Crystal record: Hf2WPd (P4/mmm)

Hf2WPd was built from Hf2MoPd (P4/mmm) by replacing Mo by W.

How was it computed?
Our DFT code relaxed the cell in r2SCAN, with our DFT code's soft PAW datasets, plane waves to 500 eV, Gaussian smearing of 0.1 eV. That geometry also served for LDA+SOC (GPAW). A copy was also relaxed with the hybrid HSE06 (our DFT code) and PBEsol (our DFT code).

Computing times, on virtual CPUs of a shared AMD EPYC server
Method | k-points | One run
r2SCAN (our DFT code) | 11×11×6 | 36 s on 1 CPU
r2SCAN (VASP) | 11×11×6 | not given
PBEsol (our DFT code) | 11×11×6 | 24 s on 1 CPU
LDA+SOC (GPAW) | 11×11×6 | not given
TPSS (Quantum ESPRESSO) | 11×11×6 | not given
HSE06 (our DFT code) | 9×9×5 | 48 s on 4 CPUs
PBEsol+DMFT (w2dynamics) | 12×12×6 | not given
One run is the wall time to compute the 4-atom cell from scratch, at fixed geometry with those k-points, plus any analysis of its bands, orbitals and charges, which differs between methods. DMFT's k-points and times are for primitive cells, which can have fewer atoms, and one run covers its bands and all the iterations of its loop.

The Fermi velocity is from interpolated bands, which at times puts it 10 to 20% too low. HSE06 tends to make a metal's bands too wide and its moments too large, so a GGA is often nearer to measurement. The density of states is a broadened average over interpolated bands, and can be 20% or more from the value at the Fermi level itself.

Where are the atoms?
The crystal is tetragonal, P4/mmm (No. 123), with a = 3.316 Å, c = 6.600 Å. Its sites are W 1c (1/2, 1/2, 0); Pd 1d (1/2, 1/2, 1/2); Hf 2g (0, 0, 0.242).

What is known of its stability?
At 0 K, r2SCAN finds no imaginary vibration at the zone centre.

What does the calculation predict?
Property | r2SCAN | HSE06 | PBEsol | LDA+SOC
Formation energy (eV/atom) | −0.356 | −0.369 | −0.364 | n/a
Volume per atom (Å³) | 18.15 | 18.27 | 17.75 | n/a
Bulk modulus (GPa) | n/a | 167 | 175 | n/a
Density of states at E_F (states/eV per atom) | 0.63 | 0.53 | 0.66 | 0.69
Shear modulus (GPa) | n/a | 60 | 65 | n/a
Debye temperature from elasticity (K) | n/a | 257 | 265 | n/a
Highest phonon at Γ (cm⁻¹) | 170 | 169 | 168 | n/a
Mean Fermi velocity (10⁵ m/s) | 4.8 | 5.6 | 4.5 | 3.9

It has no band gap in r2SCAN, and the states at the Fermi level are mainly Hf d and W d. It has none in HSE06 either. Dynamical mean-field theory (PBEsol+DMFT in w2dynamics; U = 5.1 eV and J = 0.7 eV on Pd d) describes the paramagnet at 600 K. Such results depend on U and J. The paramagnet is a Fermi liquid. It has a mass enhancement of 1.0 and no large unscreened d moment.